Relaxed structures: TiRhPdCu

In TiRhPdCu, one Ti atom in 8 was replaced by Zr or Ta. All runs used one cell of 32 atoms, in which the atoms and the lattice relaxed.

TiRhPdCu (Pmmm), relaxed in HSE06:
{"group": "Pmmm", "cell": {"a": 3.451, "b": 3.859, "c": 4.108}, "sites": [["Cu", "1g", 0, 0.5, 0.5], ["Pd", "1d", 0.5, 0, 0.5], ["Rh", "1f", 0.5, 0.5, 0], ["Ti", "1a", 0, 0, 0]]}

Zr substituting for Ti in TiRhPdCu (Pmmm), 1 in 8, relaxed in r2SCAN:
{"group": "Fmmm", "cell": {"a": 8.181, "b": 14.095, "c": 15.393}, "sites": [["Cu", "16j", 0.25, 0.25, 0.1259], ["Cu", "16n", 0.2474, 0, 0.3743], ["Pd", "16k", 0.25, 0.1248, 0.25], ["Pd", "16o", 0.2465, 0.1274, 0.5], ["Rh", "16m", 0, 0.1251, 0.3745], ["Rh", "16m", 0, 0.1285, 0.1272], ["Ti", "4b", 0, 0, 0.5], ["Ti", "8c", 0, 0.25, 0.25], ["Ti", "8h", 0, 0.2493, 0], ["Ti", "8i", 0, 0, 0.2492], ["Zr", "4a", 0, 0, 0]]}

Zr substituting for Ti in TiRhPdCu (Pmmm), 1 in 8, relaxed in PBEsol:
{"group": "Fmmm", "cell": {"a": 8.098, "b": 14.098, "c": 15.285}, "sites": [["Cu", "16j", 0.25, 0.25, 0.1259], ["Cu", "16n", 0.2474, 0, 0.3743], ["Pd", "16k", 0.25, 0.1248, 0.25], ["Pd", "16o", 0.2466, 0.1273, 0.5], ["Rh", "16m", 0, 0.1251, 0.3746], ["Rh", "16m", 0, 0.1283, 0.1271], ["Ti", "4b", 0, 0, 0.5], ["Ti", "8c", 0, 0.25, 0.25], ["Ti", "8h", 0, 0.2492, 0], ["Ti", "8i", 0, 0, 0.2493], ["Zr", "4a", 0, 0, 0]]}

Zr substituting for Ti in TiRhPdCu (Pmmm), 1 in 8, relaxed in HSE06:
{"group": "Fmmm", "cell": {"a": 8.244, "b": 13.899, "c": 15.471}, "sites": [["Cu", "16j", 0.25, 0.25, 0.126], ["Cu", "16n", 0.2483, 0, 0.3747], ["Pd", "16k", 0.25, 0.1246, 0.25], ["Pd", "16o", 0.2467, 0.1275, 0.5], ["Rh", "16m", 0, 0.125, 0.3746], ["Rh", "16m", 0, 0.1287, 0.1273], ["Ti", "4b", 0, 0, 0.5], ["Ti", "8c", 0, 0.25, 0.25], ["Ti", "8h", 0, 0.2496, 0], ["Ti", "8i", 0, 0, 0.2493], ["Zr", "4a", 0, 0, 0]]}

Ta substituting for Ti in TiRhPdCu (Pmmm), 1 in 8, relaxed in r2SCAN:
{"group": "Fmmm", "cell": {"a": 8.167, "b": 14.041, "c": 15.382}, "sites": [["Cu", "16j", 0.25, 0.25, 0.1253], ["Cu", "16n", 0.2499, 0, 0.3751], ["Pd", "16k", 0.25, 0.1248, 0.25], ["Pd", "16o", 0.2489, 0.1257, 0.5], ["Rh", "16m", 0, 0.1252, 0.375], ["Rh", "16m", 0, 0.1255, 0.1252], ["Ta", "4a", 0, 0, 0], ["Ti", "4b", 0, 0, 0.5], ["Ti", "8c", 0, 0.25, 0.25], ["Ti", "8h", 0, 0.2497, 0], ["Ti", "8i", 0, 0, 0.2513]]}

Ta substituting for Ti in TiRhPdCu (Pmmm), 1 in 8, relaxed in PBEsol:
{"group": "Fmmm", "cell": {"a": 8.083, "b": 14.055, "c": 15.273}, "sites": [["Cu", "16j", 0.25, 0.25, 0.1253], ["Cu", "16n", 0.2499, 0, 0.3751], ["Pd", "16k", 0.25, 0.1249, 0.25], ["Pd", "16o", 0.2489, 0.1257, 0.5], ["Rh", "16m", 0, 0.1252, 0.375], ["Rh", "16m", 0, 0.1256, 0.1254], ["Ta", "4a", 0, 0, 0], ["Ti", "4b", 0, 0, 0.5], ["Ti", "8c", 0, 0.25, 0.25], ["Ti", "8h", 0, 0.2498, 0], ["Ti", "8i", 0, 0, 0.2512]]}

Ta substituting for Ti in TiRhPdCu (Pmmm), 1 in 8, relaxed in HSE06:
{"group": "Fmmm", "cell": {"a": 8.232, "b": 13.843, "c": 15.463}, "sites": [["Cu", "16j", 0.25, 0.25, 0.1253], ["Cu", "16n", 0.25, 0, 0.3751], ["Pd", "16k", 0.25, 0.1248, 0.25], ["Pd", "16o", 0.2488, 0.1257, 0.5], ["Rh", "16m", 0, 0.1252, 0.3749], ["Rh", "16m", 0, 0.1255, 0.1251], ["Ta", "4a", 0, 0, 0], ["Ti", "4b", 0, 0, 0.5], ["Ti", "8c", 0, 0.25, 0.25], ["Ti", "8h", 0, 0.2498, 0], ["Ti", "8i", 0, 0, 0.2517]]}
